Fe4Co8GaSi3 (R-3m)

The starting structure is Materials Project mp-1225114.

Method
VASP relaxed the atoms and the lattice in PBE, with PBE PAW potentials (Si, Fe_pv, Co, Ga_d), a 520 eV cutoff, Gaussian smearing of 0.1 eV and 7×7×7 k-points along the computed cell's own vectors. The spins are collinear and spin–orbit coupling is left out, so no moment has an orbital part. An atom's moment is the part within a sphere round it, so the atoms' moments needn't add up to the cell's. In a test, such moments on V to Ni lay typically 0.2 to 0.4 μB from measured ordered moments. In a test, a search of spin orders like the one below ended with antiparallel spins for three in four known antiferromagnets, and with parallel ones for seven in eight ferromagnets.

Computing times, on virtual CPUs of a shared Intel Xeon server
Method | k-points | Work | Runs | Total CPU time
PBE (VASP) | 7×7×7 | 1 cell of 16 atoms, relaxed | 4 | 4.6 h
A total includes any relaxation, mostly from another method's geometry, and further runs for band edges, spin states, other properties or references, whose cells and meshes can differ.

The PBE formation energy is against the pure elements, each relaxed by the same method, and has no fitted corrections. In a test on known compounds, such values lay typically 0.05 eV per atom from measured enthalpies, and over 0.18 in one case of ten. It doesn't show whether the crystal is stable against other compounds.

Structure
The crystal is trigonal (R-3m). Its 16-atom cell in extended XYZ format, in Å:
16
Lattice="1.9981 3.4609 0 -1.9981 3.4609 0 0 -2.3073 13.0419" pbc="T T T"
Si 0 4.615 3.28
Si 0 2.307 6.521
Si 0 0 9.762
Fe 0 0 4.911
Fe 0 4.615 8.131
Fe 0 2.307 11.406
Fe 0 2.307 1.636
Co 0 4.615 5.707
Co 0 2.307 8.949
Co 0 0 12.163
Co 0 0 2.518
Co 0 0 7.335
Co 0 4.615 10.524
Co 0 4.615 0.879
Co 0 2.307 4.093
Ga 0 0 0

Spin moments in μB, in the same order of atoms:
PBE: 0.01 0.01 0.01 2.84 2.84 2.84 2.84 1.34 1.30 1.36 1.31 1.34 1.31 1.36 1.30 −0.04

Results
Net spin moment of the 16-atom cell: PBE gives 21.83 μB
Formation energy: PBE gives −0.333 eV/atom
Volume: PBE gives 11.27 Å³ per atom

In PBE the state given has parallel spins, and no gap or one of under 0.1 eV. Its spins started with sizes of 3 μB on Fe and 2.5 μB on Co. The crystal was first relaxed from a start with parallel spins, and two other patterns of signs were then tried at that geometry. The first state is the one given. The nearest other had antiparallel spins that cancel, and lay 39 meV per atom of Co or Fe above it. An order that wasn't tried may lie lower. The relaxation kept the symmetry of the atoms and their starting spins. Any distortions of under 0.02 Å were then averaged out.